Relaxed structures: InBAsP

Biaxial strain was applied to InBAsP in the (001) plane. Positive strain is tensile. Indices refer to the conventional cell of the ordered crystal (Pmn21). The atoms and the rest of the lattice relaxed, so that the only stress is the imposed one.

InBAsP (Pmn21), -0.8% biaxial strain in the (001) plane, relaxed in PBEsol (VASP):
{"group": "Pmn2_1", "cell": {"a": 3.661, "b": 7.537, "c": 5.36}, "sites": [["As", "2a", 0, 0.5901, 0.2996], ["B", "2a", 0, 0.3949, 0.0178], ["In", "2a", 0, 0.8619, 0.9965], ["P", "2a", 0, 0.1661, 0.1861]]}

InBAsP (Pmn21), -1.6% biaxial strain in the (001) plane, relaxed in PBEsol (VASP):
{"group": "Pmn2_1", "cell": {"a": 3.632, "b": 7.476, "c": 5.395}, "sites": [["As", "2a", 0, 0.5901, 0.2999], ["B", "2a", 0, 0.3954, 0.0175], ["In", "2a", 0, 0.8615, 0.9965], ["P", "2a", 0, 0.1661, 0.1861]]}

InBAsP (Pmn21), -2.4% biaxial strain in the (001) plane, relaxed in PBEsol (VASP):
{"group": "Pmn2_1", "cell": {"a": 3.602, "b": 7.415, "c": 5.43}, "sites": [["As", "2a", 0, 0.5902, 0.3002], ["B", "2a", 0, 0.396, 0.0173], ["In", "2a", 0, 0.8612, 0.9965], ["P", "2a", 0, 0.1661, 0.1861]]}

InBAsP (Pmn21), -2.4% biaxial strain in the (001) plane, other dimensions held, relaxed in PBEsol (VASP):
{"group": "Pmn2_1", "cell": {"a": 3.602, "b": 7.415, "c": 5.325}, "sites": [["As", "2a", 0, 0.5897, 0.3001], ["B", "2a", 0, 0.3962, 0.0162], ["In", "2a", 0, 0.8617, 0.9981], ["P", "2a", 0, 0.1665, 0.1855]]}
